LaBiTe (P4/nmm)

The starting structure is a calculated one from the Open Quantum Materials Database.

PBEsol: plane-wave DFT (VASP), gave the structure
PET-OMat-S: machine-learned potential, relaxed for itself
r2SCAN: meta-GGA DFT (VASP), relaxed for itself
r2SCANh: hybrid DFT (VASP), relaxed for itself

Computing times, on virtual CPUs of a shared Intel Xeon server
Method | k-points | One run
PBEsol (VASP) | 8×8×4 | 1.9 min on 2 CPUs
r2SCAN (VASP) | 8×8×4 | 2.2 min on 8 CPUs
r2SCANh (VASP) | 4×4×2 | 4 min on 16 CPUs
HSE06 (VASP) | 8×8×4 | 19 min on 16 CPUs
PET-OMat-S | n/a | under 1 s on 1 CPU
One run is the wall time to compute the 6-atom cell from scratch, at fixed geometry with those k-points, plus any analysis of its bands, orbitals and charges, which differs between methods. HSE06 (VASP) takes its exact exchange from every second k-point along each axis. Semilocal runs correct the energies, forces and stresses of r2SCANh (VASP) for a coarse k-mesh, and a single run's time leaves them out.

r2SCANh is a global hybrid on r2SCAN.

The crystal is tetragonal, P4/nmm (No. 129, origin choice 1), with a = 4.455 Å, c = 9.504 Å. Its sites are Te 2c (0, 1/2, 0.369); La 2c (1/2, 0, 0.286); Bi 2a (0, 0, 0).

Method | Formation energy (eV/atom) | Volume per atom (Å³) | Bulk modulus (GPa)
PBEsol | −1.237 | 31.44 | n/a
PET-OMat-S | −1.218 | 33.08 | 49
r2SCAN | −1.429 | 33.00 | n/a
r2SCANh | n/a | 32.80 | n/a

It has no band gap in PBEsol. It has none in HSE06 either.

At 0 K, PET-OMat-S finds no imaginary vibration in a supercell of 24 atoms.